Crystal record: NbFe4Pt5 (P4/mmm)

The starting structure is a calculated one from the Alexandria database (agm006112126).

Our DFT code relaxed the cell in r2SCAN, with our DFT code's soft PAW datasets, plane waves to 500 eV, Gaussian smearing of 0.1 eV. That geometry also served for the hybrid HSE06 (our DFT code). A copy was also relaxed with PBEsol (our DFT code) and the machine-learned potential MACE-MPA-0.

Computing times, on virtual CPUs of a shared AMD EPYC server
Method | k-points | One run
r2SCAN (our DFT code) | 12×12×2 | 1.9 min on 1 CPU
r2SCAN (VASP) | 12×12×2 | not given
PBEsol (our DFT code) | 12×12×2 | 83 s on 1 CPU
MGGAC (VASP) | 12×12×2 | not given
r2SCAN (our DFT code, second run) | 12×12×2 | 61 s on 4 CPUs
HSE06 (our DFT code) | 11×11×2 | 40 s on 16 CPUs
MACE-MPA-0 | n/a | under 1 s on 1 CPU
One run is the wall time to compute the 10-atom cell from scratch, at fixed geometry with those k-points, plus any analysis of its bands, orbitals and charges, which differs between methods.

r2SCAN tends to overstate a metal's moments. HSE06 tends to make a metal's bands too wide and its moments too large, so a GGA is often nearer to measurement. The density of states is a broadened average over interpolated bands, and can be 20% or more from the value at the Fermi level itself. Bulk NbFe4Pt5 was computed with parallel spins. At its relaxed geometry under PBEsol, the lower of two antiparallel starts ends within 15 meV per magnetic atom, so the true order is left open.

Tetragonal, P4/mmm (No. 123), with a = 2.759 Å, c = 18.893 Å
Fe 2g (0, 0, 0.2075), 2g (0, 0, 0.4024)
Nb 1a (0, 0, 0)
Pt 1d (1/2, 1/2, 1/2), 2h (1/2, 1/2, 0.1086), 2h (1/2, 1/2, 0.3047)

Formation energy (eV/atom): r2SCAN gives −0.406, PBEsol gives −0.288, MACE-MPA-0 gives −0.326
Spin moment per atom (μB): r2SCAN gives 1.43, HSE06 gives 1.51, PBEsol gives 1.28
Volume per atom (Å³): r2SCAN gives 14.38, PBEsol gives 13.91, MACE-MPA-0 gives 14.46
Bulk modulus (GPa): PBEsol gives 232, MACE-MPA-0 gives 217
Density of states at E_F (states/eV per atom): r2SCAN gives 0.64, HSE06 gives 0.46, PBEsol gives 0.68
Shear modulus (GPa): PBEsol gives 109, MACE-MPA-0 gives 89

It has no band gap in r2SCAN. It has none in HSE06 either.

At 0 K, PBEsol finds no imaginary vibration at the zone centre.